Magnetic moments of HfMn4P2 (Pmn21)

The starting structure is that of HfNi4P2 (P42/mnm), with Ni replaced by Mn.

Method
VASP relaxed the atoms and the lattice in PBE, with PBE PAW potentials (P, Mn_pv, Hf_pv), a 520 eV cutoff, Gaussian smearing of 0.1 eV and 7×4×2 k-points along the computed cell's own vectors. The spins are collinear and spin–orbit coupling is left out, so no moment has an orbital part. An atom's moment is the part within a sphere round it, so the atoms' moments needn't add up to the cell's. In a test, such moments on V to Ni lay typically 0.2 to 0.4 μB from measured ordered moments. In a test, a search of spin orders like the one below ended with antiparallel spins for three in four known antiferromagnets, and with parallel ones for seven in eight ferromagnets.

Computing times, on virtual CPUs of a shared Intel Xeon server
Method | k-points | Work | Runs | Total CPU time
PBE (VASP) | 7×4×2 | 1 cell of 28 atoms, relaxed | 8 | 11 h
A total includes any relaxation, mostly from another method's geometry, and further runs for band edges, spin states, other properties or references, whose cells and meshes can differ.

The relaxed crystal lies within 0.1 Å of the higher symmetry P42/mnm. In a test of crystals so near a higher symmetry, about one in twenty had stopped over 1 meV per atom short of its minimum. The PBE formation energy is against the pure elements, each relaxed by the same method, and has no fitted corrections. In a test on known compounds, such values lay typically 0.05 eV per atom from measured enthalpies, and over 0.18 in one case of ten. It doesn't show whether the crystal is stable against other compounds.

Structure
The crystal is orthorhombic (Pmn21). Its 28-atom cell in extended XYZ format, in Å:
28
Lattice="0 0 3.6447 6.854 0 0 0 13.7146 0" pbc="T T T"
P 4.9 4.901 1.822
P 1.953 1.952 1.822
P 5.38 1.477 0
P 1.473 5.385 0
P 4.9 11.759 1.822
P 1.953 8.809 1.822
P 5.38 8.334 0
P 1.473 12.242 0
Mn 1.069 4.012 1.822
Mn 5.783 2.851 1.822
Mn 2.356 0.578 0
Mn 4.496 6.274 0
Mn 4.008 1.062 1.822
Mn 2.848 5.781 1.822
Mn 0.581 2.367 0
Mn 6.275 4.505 0
Mn 1.069 10.869 1.822
Mn 5.783 9.708 1.822
Mn 2.356 7.435 0
Mn 4.496 13.131 0
Mn 4.008 7.919 1.822
Mn 2.848 12.638 1.822
Mn 0.581 9.224 0
Mn 6.275 11.363 0
Hf 3.428 3.422 0
Hf 0.001 0.007 1.822
Hf 3.428 10.279 0
Hf 0.001 6.864 1.822

Spin moments in μB, in the same order of atoms:
PBE: −0.02 −0.02 −0.02 0.02 0.02 0.02 0.02 −0.02 −0.44 0.59 0.59 0.44 1.00 0.72 1.00 −0.72 0.44 −0.59 −0.59 −0.44 −1.00 −0.72 −1.00 0.72 −0.02 −0.02 0.02 0.02

Results
Property | Method and value
Net spin moment of the 28-atom cell | PBE gives 0.00 μB
Formation energy | PBE gives −0.713 eV/atom
Volume | PBE gives 12.24 Å³ per atom

In PBE the state given has antiparallel spins that cancel, and no gap or one of under 0.1 eV. Its spins started with sizes of 4 μB on Mn. The cell was doubled to hold this order. The crystal was first relaxed from a start with parallel spins, and two other patterns of signs were then tried at that geometry. The lower lay 5 meV per atom of Mn below the first state, so it was relaxed in its turn and is the one given. The first had no atom with a moment of 0.1 μB or more, with a net moment of 0.04 μB for this cell. So small a difference leaves the true order open. The relaxation kept the symmetry of the atoms and their starting spins. Any distortions of under 0.02 Å were then averaged out. The crystal started in the space group P42/mnm and ended in Pmn21. That change may belong to this one state at 0 K, and need not be seen in a sample.